Monoclinic Zn3In2GeO8 from first principles

This crystal was built from Cd3In2GeO8 (Cm; itself made from InGaZnO4 by substitution) by replacing Cd by Zn.

We optimised the atoms and lattice with plane-wave PBEsol in VASP, keeping the symmetry. We then ran the hybrid HSE06@PBE (GPAW) on the result. For comparison we relaxed it with the machine-learned potential SevenNet-0.

Computing times, on virtual CPUs of a shared server
Method | k-points | One run
PBEsol (VASP) | 7×4×7 | not given
mBJ (VASP) | 7×4×7 | not given
HSE06@PBE (GPAW) | 4×2×4 | 12 min on 8 CPUs
SevenNet-0 | n/a | under 1 s on 1 CPU
One run is the wall time to compute the 14-atom cell from scratch, at fixed geometry with those k-points, plus any analysis of its bands, orbitals and charges, which differs between methods.

In PBEsol, the valence edge lies off the points of symmetry and was only roughly located, which at times puts the hole mass 10% or more off.

The crystal is monoclinic, Cm (No. 8), with a = 17.213 Å, b = 3.320 Å, c = 5.817 Å, β = 96.3°. Its sites are O 2a (0.4441, 0, 0.155), 2a (0.0702, 0, 0.362), 2a (0.1828, 0, 0.082), 2a (0.2923, 0, 0.436), 2a (0.9418, 0, 0.642), 2a (0.5632, 0, 0.851), 2a (0.6816, 0, 0.534), 2a (0.7999, 0, 0.931); Ge 2a (0.1807, 0, 0.384); Zn 2a (0.3269, 0, 0.106), 2a (0.8279, 0, 0.615), 2a (0.6804, 0, 0.897); In 2a (0.0042, 0, 0.999), 2a (0.5039, 0, 0.504).

Band gap (eV): PBEsol gives 0.79, HSE06@PBE gives 2.63
Formation energy (eV/atom): PBEsol gives −1.610, SevenNet-0 gives −1.560
Volume per atom (Å³): PBEsol gives 11.80, SevenNet-0 gives 12.28
Bulk modulus (GPa): SevenNet-0 gives 145
Harmonic-mean electron mass (m_e): PBEsol gives 0.185
Harmonic-mean hole mass (m_e): PBEsol gives 3.09

In PBEsol the gap is indirect; the valence edge is mainly O p and Zn d. mBJ in the program VASP disagrees on the harmonic-mean electron mass, giving 0.336 m_e.

At 0 K, SevenNet-0 finds no imaginary vibration in a supercell of 28 atoms.